Relaxed structures: HgF

In HgF, every Hg atom was replaced by Li or Na. Each began in the structure of HgF, and the atoms and the lattice relaxed within its symmetry.

HgF (I4/mmm), relaxed in LDA (Quantum ESPRESSO):
{"group": "I4/mmm", "cell": {"a": 3.536, "c": 10.896}, "sites": [["F", "4e", 0, 0, 0.3105], ["Hg", "4e", 0, 0, 0.115]]}

HgF (I4/mmm), relaxed in vdW-DF3-opt2 (Quantum ESPRESSO):
{"group": "I4/mmm", "cell": {"a": 3.697, "c": 10.983}, "sites": [["F", "4e", 0, 0, 0.3127], ["Hg", "4e", 0, 0, 0.116]]}

HgF (I4/mmm), relaxed in vdW-DF2 (SIESTA):
{"group": "I4/mmm", "cell": {"a": 3.8, "c": 11.238}, "sites": [["F", "4e", 0, 0, 0.3206], ["Hg", "4e", 0, 0, 0.118]]}

LiF (I4/mmm), relaxed in r2SCAN+rVV10 (our DFT code) (doubtful: two programs disagree under rVV10):
{"group": "I4/mmm", "cell": {"a": 2.717, "c": 10.894}, "sites": [["F", "4e", 0, 0, 0.3453], ["Li", "4e", 0, 0, 0.1614]]}

LiF (I4/mmm), relaxed in rVV10 (our DFT code) (doubtful: two programs disagree under rVV10):
{"group": "I4/mmm", "cell": {"a": 2.745, "c": 11.054}, "sites": [["F", "4e", 0, 0, 0.3462], ["Li", "4e", 0, 0, 0.1605]]}

LiF (I4/mmm), relaxed in vdW-DF3-opt2 (Quantum ESPRESSO):
{"group": "I4/mmm", "cell": {"a": 2.745, "c": 11.101}, "sites": [["F", "4e", 0, 0, 0.3452], ["Li", "4e", 0, 0, 0.1612]]}

LiF (I4/mmm), relaxed in vdW-DF2 (SIESTA):
{"group": "I4/mmm", "cell": {"a": 2.802, "c": 11.19}, "sites": [["F", "4e", 0, 0, 0.3474], ["Li", "4e", 0, 0, 0.1582]]}

NaF (I4/mmm), relaxed in r2SCAN+rVV10 (our DFT code) (doubtful: two programs disagree under rVV10):
{"group": "I4/mmm", "cell": {"a": 3.162, "c": 12.66}, "sites": [["F", "4e", 0, 0, 0.3416], ["Na", "4e", 0, 0, 0.1599]]}

NaF (I4/mmm), relaxed in rVV10 (our DFT code) (doubtful: two programs disagree under rVV10):
{"group": "I4/mmm", "cell": {"a": 3.199, "c": 12.699}, "sites": [["F", "4e", 0, 0, 0.3431], ["Na", "4e", 0, 0, 0.1588]]}

NaF (I4/mmm), relaxed in LDA (Quantum ESPRESSO):
{"group": "I4/mmm", "cell": {"a": 3.128, "c": 13.303}, "sites": [["F", "4e", 0, 0, 0.3361], ["Na", "4e", 0, 0, 0.1652]]}

NaF (I4/mmm), relaxed in vdW-DF3-opt2 (Quantum ESPRESSO):
{"group": "I4/mmm", "cell": {"a": 3.212, "c": 12.767}, "sites": [["F", "4e", 0, 0, 0.3427], ["Na", "4e", 0, 0, 0.159]]}

NaF (I4/mmm), relaxed in vdW-DF2 (SIESTA):
{"group": "I4/mmm", "cell": {"a": 3.24, "c": 12.254}, "sites": [["F", "4e", 0, 0, 0.3481], ["Na", "4e", 0, 0, 0.1544]]}
